Relaxed structures: Cd4Zn3S7

In Cd4Zn3S7, one S atom in 14 (site 4 of 7) was replaced by P, As or Sb. All runs used one cell of 28 atoms, in which the atoms and the lattice relaxed.

Cd4Zn3S7 (Imm2), relaxed in r2SCAN:
{"group": "Imm2", "cell": {"a": 3.98, "b": 3.98, "c": 40.18}, "sites": [["Cd", "2a", 0, 0, 0.003], ["Cd", "2a", 0, 0, 0.2847], ["Cd", "2a", 0, 0, 0.7072], ["Cd", "2a", 0, 0, 0.8622], ["S", "2b", 0, 0.5, 0.1051], ["S", "2b", 0, 0.5, 0.2459], ["S", "2b", 0, 0.5, 0.4011], ["S", "2b", 0, 0.5, 0.5419], ["S", "2b", 0, 0.5, 0.6683], ["S", "2b", 0, 0.5, 0.8235], ["S", "2b", 0, 0.5, 0.9642], ["Zn", "2a", 0, 0, 0.1368], ["Zn", "2a", 0, 0, 0.4326], ["Zn", "2a", 0, 0, 0.5734]]}

Cd4Zn3S7 (Imm2), relaxed in PBEsol:
{"group": "Imm2", "cell": {"a": 3.952, "b": 3.952, "c": 39.81}, "sites": [["Cd", "2a", 0, 0, 0.0029], ["Cd", "2a", 0, 0, 0.2847], ["Cd", "2a", 0, 0, 0.7074], ["Cd", "2a", 0, 0, 0.8621], ["S", "2b", 0, 0.5, 0.1052], ["S", "2b", 0, 0.5, 0.2461], ["S", "2b", 0, 0.5, 0.4009], ["S", "2b", 0, 0.5, 0.5417], ["S", "2b", 0, 0.5, 0.6686], ["S", "2b", 0, 0.5, 0.8234], ["S", "2b", 0, 0.5, 0.9641], ["Zn", "2a", 0, 0, 0.137], ["Zn", "2a", 0, 0, 0.4325], ["Zn", "2a", 0, 0, 0.5734]]}

P substituting for S (site 4 of 7) in Cd4Zn3S7 (Imm2), 1 in 14, relaxed in r2SCAN:
28
Lattice="3.9907 3.9408 0 3.9907 -3.9408 0 -1.9953 -1.9704 -20.2487" pbc="T T T"
Cd 1.999 -1.971 -20.125
Cd 5.982 -1.97 -20.125
S 0 -1.97 -18.576
S 3.991 -1.97 -18.567
Zn 0 -0.005 -17.28
Zn 3.991 0.005 -17.28
S 1.995 -3.941 -16.031
S 1.995 0 -16.031
Zn 1.968 -1.97 -14.695
Zn 2.022 1.97 -14.695
P 0 -1.97 -13.473
S 3.991 -1.97 -13.445
Cd 0 -0.042 -11.848
Cd 3.991 0.042 -11.848
S 1.995 -3.941 -10.272
S 1.995 0 -10.272
Cd 1.994 -1.97 -8.695
Cd 1.997 1.97 -8.695
S 3.991 -1.97 -7.142
S 3.991 1.97 -7.137
Cd 3.99 -3.94 -5.564
Cd 3.991 -0.001 -5.564
S 1.995 0 -4.007
S 5.986 0 -4.006
Zn 1.995 -1.97 -2.723
Zn 1.996 1.97 -2.723
S 3.991 -1.97 -1.459
S 3.991 1.97 -1.459

P substituting for S (site 4 of 7) in Cd4Zn3S7 (Imm2), 1 in 14, relaxed in PBEsol:
28
Lattice="3.9569 3.9147 0 3.9569 -3.9147 0 -1.9784 -1.9574 -20.0739" pbc="T T T"
Cd 1.983 -1.958 -19.956
Cd 5.931 -1.957 -19.956
S 0 -1.957 -18.422
S 3.957 -1.957 -18.41
Zn 0 -0.007 -17.134
Zn 3.957 0.006 -17.134
S 1.978 -3.915 -15.886
S 1.978 0 -15.886
Zn 1.959 -1.957 -14.562
Zn 1.998 1.957 -14.562
P 0 -1.957 -13.343
S 3.957 -1.957 -13.312
Cd 0 -0.045 -11.74
Cd 3.957 0.045 -11.74
S 1.978 -3.915 -10.178
S 1.978 0 -10.178
Cd 1.977 -1.957 -8.621
Cd 1.98 1.957 -8.621
S 3.957 -1.957 -7.083
S 3.957 1.957 -7.077
Cd 3.956 -3.913 -5.524
Cd 3.957 -0.001 -5.524
S 1.978 0 -3.98
S 5.935 0 -3.979
Zn 1.978 -1.957 -2.705
Zn 1.979 1.957 -2.705
S 3.957 -1.957 -1.447
S 3.957 1.957 -1.446

P substituting for S (site 4 of 7) in Cd4Zn3S7 (Imm2), 1 in 14, relaxed in HSE06:
28
Lattice="4.0133 3.9561 0 4.0133 -3.9561 0 -2.0067 -1.9781 -20.2907" pbc="T T T"
Cd 2.011 -1.978 -20.178
Cd 6.016 -1.978 -20.178
S 0 -1.978 -18.639
S 4.013 -1.978 -18.629
Zn 0 -0.006 -17.329
Zn 4.013 0.006 -17.329
S 2.007 -3.956 -16.063
S 2.007 0 -16.063
Zn 1.987 -1.978 -14.724
Zn 2.026 1.978 -14.724
P 0 -1.978 -13.483
S 4.013 -1.978 -13.438
Cd 0 -0.04 -11.835
Cd 4.013 0.04 -11.835
S 2.007 -3.956 -10.274
S 2.007 0 -10.274
Cd 2.006 -1.978 -8.7
Cd 2.007 1.978 -8.7
S 4.013 -1.978 -7.158
S 4.013 1.978 -7.154
Cd 0 0 -5.585
Cd 4.014 0 -5.585
S 2.007 0 -4.039
S 6.02 0 -4.038
Zn 2.006 -1.977 -2.739
Zn 2.007 1.977 -2.739
S 4.013 -1.978 -1.464
S 4.013 1.978 -1.464

As substituting for S (site 4 of 7) in Cd4Zn3S7 (Imm2), 1 in 14, relaxed in r2SCAN:
28
Lattice="4.0059 3.9431 0 4.0059 -3.9431 0 -2.0029 -1.9715 -20.3229" pbc="T T T"
Cd 2.013 -1.972 -20.216
Cd 5.999 -1.971 -20.216
S 0 -1.972 -18.683
S 4.006 -1.972 -18.658
Zn 0 -0.015 -17.382
Zn 4.006 0.015 -17.382
S 2.003 -3.943 -16.132
S 2.003 0 -16.132
Zn 2.032 -1.972 -14.804
Zn 5.98 -1.971 -14.804
As 0 -1.972 -13.53
S 4.006 -1.972 -13.49
Cd 0 -0.001 -11.829
Cd 4.006 0.001 -11.829
S 2.003 -3.943 -10.265
S 2.003 0 -10.265
Cd 1.993 -1.971 -8.686
Cd 2.013 1.971 -8.686
S 4.006 -1.972 -7.15
S 4.006 1.972 -7.131
Cd 4.005 -3.937 -5.564
Cd 4.007 -0.006 -5.564
S 2.003 0 -4.017
S 6.009 0 -4.014
Zn 2.002 -1.97 -2.732
Zn 2.004 1.97 -2.732
S 4.006 -1.972 -1.477
S 4.006 1.972 -1.475

As substituting for S (site 4 of 7) in Cd4Zn3S7 (Imm2), 1 in 14, relaxed in PBEsol:
28
Lattice="3.9715 3.9175 0 3.9715 -3.9175 0 -1.9857 -1.9587 -20.1505" pbc="T T T"
Cd 1.996 -1.96 -20.05
Cd 5.947 -1.958 -20.05
S 0 -1.959 -18.532
S 3.971 -1.959 -18.503
Zn 0 -0.016 -17.239
Zn 3.971 0.016 -17.239
S 1.986 -3.917 -15.99
S 1.986 0 -15.99
Zn 2.025 -1.959 -14.675
Zn 5.918 -1.959 -14.675
As 0 -1.959 -13.402
S 3.971 -1.959 -13.359
Cd 0 -0.003 -11.721
Cd 3.972 0.003 -11.721
S 1.986 -3.917 -10.171
S 1.986 0 -10.172
Cd 1.975 -1.958 -8.612
Cd 1.997 1.958 -8.612
S 3.971 -1.959 -7.091
S 3.971 1.959 -7.07
Cd 3.97 -3.91 -5.524
Cd 3.973 -0.007 -5.524
S 1.986 0 -3.99
S 5.957 0 -3.987
Zn 1.984 -1.957 -2.715
Zn 1.987 1.957 -2.715
S 3.971 -1.959 -1.465
S 3.971 1.959 -1.462

As substituting for S (site 4 of 7) in Cd4Zn3S7 (Imm2), 1 in 14, relaxed in HSE06:
28
Lattice="4.0271 3.9591 0 4.0271 -3.9591 0 -2.0135 -1.9796 -20.3695" pbc="T T T"
Cd 2.024 -1.98 -20.274
Cd 6.031 -1.979 -20.274
S 0 -1.98 -18.751
S 4.027 -1.98 -18.724
Zn 0 -0.017 -17.435
Zn 4.027 0.017 -17.435
S 2.014 -3.959 -16.169
S 2.014 0 -16.169
Zn 2.052 -1.98 -14.835
Zn 6.002 -1.98 -14.835
As 0 -1.98 -13.547
S 4.027 -1.98 -13.483
Cd 0 -0.003 -11.819
Cd 4.027 0.003 -11.819
S 2.014 -3.959 -10.269
S 2.014 0 -10.269
Cd 2.006 -1.979 -8.694
Cd 2.022 1.979 -8.694
S 4.027 -1.98 -7.165
S 4.027 1.98 -7.151
Cd 4.026 -3.954 -5.587
Cd 4.028 -0.005 -5.587
S 2.014 0 -4.05
S 6.041 0 -4.047
Zn 2.013 -1.978 -2.749
Zn 2.015 1.978 -2.749
S 4.027 -1.98 -1.482
S 4.027 1.98 -1.48

Sb substituting for S (site 4 of 7) in Cd4Zn3S7 (Imm2), 1 in 14, relaxed in r2SCAN:
28
Lattice="3.9907 3.9718 0 3.9907 -3.9717 0 -1.9954 -1.9859 -20.5987" pbc="T T T"
Cd 2.015 -1.988 -20.549
Cd 5.966 -1.984 -20.549
S 0 -1.986 -19.018
S 3.991 -1.986 -18.963
Zn 0 -0.032 -17.723
Zn 3.99 0.032 -17.723
S 1.995 -3.972 -16.445
S 1.995 0 -16.444
Zn 2.121 -1.986 -15.144
Zn 5.86 -1.986 -15.144
S 3.991 -1.986 -13.668
Sb 0 -1.986 -13.65
Cd 3.99 -3.9 -11.858
Cd 3.991 -0.072 -11.858
S 1.995 0 -10.286
S 5.986 0 -10.285
Cd 1.964 -1.985 -8.721
Cd 2.027 1.985 -8.721
S 3.991 -1.986 -7.194
S 3.991 1.986 -7.14
Cd 3.988 -3.952 -5.607
Cd 3.993 -0.02 -5.607
S 1.995 0 -4.051
S 5.986 0 -4.045
Zn 1.992 -1.982 -2.779
Zn 1.999 1.982 -2.779
S 3.991 -1.986 -1.518
S 3.991 1.986 -1.512

Sb substituting for S (site 4 of 7) in Cd4Zn3S7 (Imm2), 1 in 14, relaxed in PBEsol:
28
Lattice="3.9612 3.9401 0 3.9612 -3.9401 0 -1.9806 -1.9701 -20.418" pbc="T T T"
Cd 2.002 -1.973 -20.371
Cd 5.92 -1.968 -20.371
S 0 -1.97 -18.86
S 3.961 -1.97 -18.799
Zn 0 -0.034 -17.568
Zn 3.961 0.034 -17.568
S 1.981 -3.94 -16.295
S 1.981 0 -16.295
Zn 2.114 -1.97 -15.003
Zn 5.809 -1.97 -15.003
Sb 0 -1.97 -13.527
S 3.961 -1.97 -13.529
Cd 3.961 -3.869 -11.746
Cd 3.962 -0.071 -11.746
S 1.981 0 -10.194
S 5.942 0 -10.193
Cd 1.948 -1.969 -8.644
Cd 2.014 1.969 -8.644
S 3.961 -1.97 -7.137
S 3.961 1.97 -7.079
Cd 3.958 -3.919 -5.564
Cd 3.964 -0.021 -5.564
S 1.981 0 -4.026
S 5.942 0 -4.019
Zn 1.977 -1.966 -2.759
Zn 1.985 1.966 -2.759
S 3.961 -1.97 -1.506
S 3.961 1.97 -1.5

Sb substituting for S (site 4 of 7) in Cd4Zn3S7 (Imm2), 1 in 14, relaxed in HSE06:
28
Lattice="4.0127 3.9887 0 4.0127 -3.9886 0 -2.0064 -1.9944 -20.6293" pbc="T T T"
Cd 2.026 -1.996 -20.589
Cd 5.999 -1.993 -20.589
S 0 -1.994 -19.068
S 4.013 -1.994 -19.013
Zn 0 -0.034 -17.756
Zn 4.012 0.034 -17.756
S 2.006 -3.989 -16.466
S 2.006 0 -16.466
Zn 2.142 -1.994 -15.155
Zn 5.883 -1.994 -15.155
Sb 0 -1.994 -13.662
S 4.013 -1.994 -13.648
Cd 4.012 -3.928 -11.846
Cd 4.013 -0.06 -11.846
S 2.006 0 -10.286
S 6.019 0 -10.285
Cd 1.98 -1.994 -8.727
Cd 2.033 1.994 -8.727
S 4.013 -1.994 -7.203
S 4.013 1.994 -7.16
Cd 4.011 -3.973 -5.627
Cd 4.015 -0.015 -5.627
S 2.006 0 -4.081
S 6.019 0 -4.076
Zn 2.003 -1.991 -2.794
Zn 2.009 1.991 -2.794
S 4.013 -1.994 -1.52
S 4.013 1.994 -1.516
